Relaxed structures: InGa5Sc2N8

A uniaxial stress strained InGa5Sc2N8 along [001]. Positive strain is tensile. The atoms and the rest of the lattice relaxed, so that the only stress is the imposed one.

InGa5Sc2N8 (P-42m), -2% uniaxial strain along [001], relaxed in PBEsol:
{"group": "P-42m", "cell": {"a": 4.664, "c": 9.177}, "sites": [["Ga", "1d", 0.5, 0.5, 0], ["Ga", "4m", 0, 0.5, 0.2416], ["In", "1b", 0.5, 0.5, 0.5], ["N", "4n", 0.2421, 0.2421, 0.6416], ["N", "4n", 0.2602, 0.2602, 0.1249], ["Sc", "1a", 0, 0, 0], ["Sc", "1c", 0, 0, 0.5]]}

InGa5Sc2N8 (P-42m), -1% uniaxial strain along [001], relaxed in PBEsol:
{"group": "P-42m", "cell": {"a": 4.645, "c": 9.27}, "sites": [["Ga", "1d", 0.5, 0.5, 0], ["Ga", "4m", 0, 0.5, 0.2418], ["In", "1b", 0.5, 0.5, 0.5], ["N", "4n", 0.242, 0.242, 0.6415], ["N", "4n", 0.2602, 0.2602, 0.125], ["Sc", "1a", 0, 0, 0], ["Sc", "1c", 0, 0, 0.5]]}

InGa5Sc2N8 (P-42m), +1% uniaxial strain along [001], relaxed in PBEsol:
{"group": "P-42m", "cell": {"a": 4.609, "c": 9.458}, "sites": [["Ga", "1d", 0.5, 0.5, 0], ["Ga", "4m", 0, 0.5, 0.2422], ["In", "1b", 0.5, 0.5, 0.5], ["N", "4n", 0.2418, 0.2418, 0.6411], ["N", "4n", 0.2599, 0.2599, 0.1253], ["Sc", "1a", 0, 0, 0], ["Sc", "1c", 0, 0, 0.5]]}

InGa5Sc2N8 (P-42m), +2% uniaxial strain along [001], relaxed in PBEsol:
{"group": "P-42m", "cell": {"a": 4.591, "c": 9.551}, "sites": [["Ga", "1d", 0.5, 0.5, 0], ["Ga", "4m", 0, 0.5, 0.2423], ["In", "1b", 0.5, 0.5, 0.5], ["N", "4n", 0.2417, 0.2417, 0.641], ["N", "4n", 0.2598, 0.2598, 0.1254], ["Sc", "1a", 0, 0, 0], ["Sc", "1c", 0, 0, 0.5]]}

InGa5Sc2N8 (P-42m), +2% uniaxial strain along [001], other dimensions held, relaxed in PBEsol:
{"group": "P-42m", "cell": {"a": 4.627, "c": 9.551}, "sites": [["Ga", "1d", 0.5, 0.5, 0], ["Ga", "4m", 0, 0.5, 0.2423], ["In", "1b", 0.5, 0.5, 0.5], ["N", "4n", 0.2417, 0.2417, 0.6409], ["N", "4n", 0.2597, 0.2597, 0.1253], ["Sc", "1a", 0, 0, 0], ["Sc", "1c", 0, 0, 0.5]]}
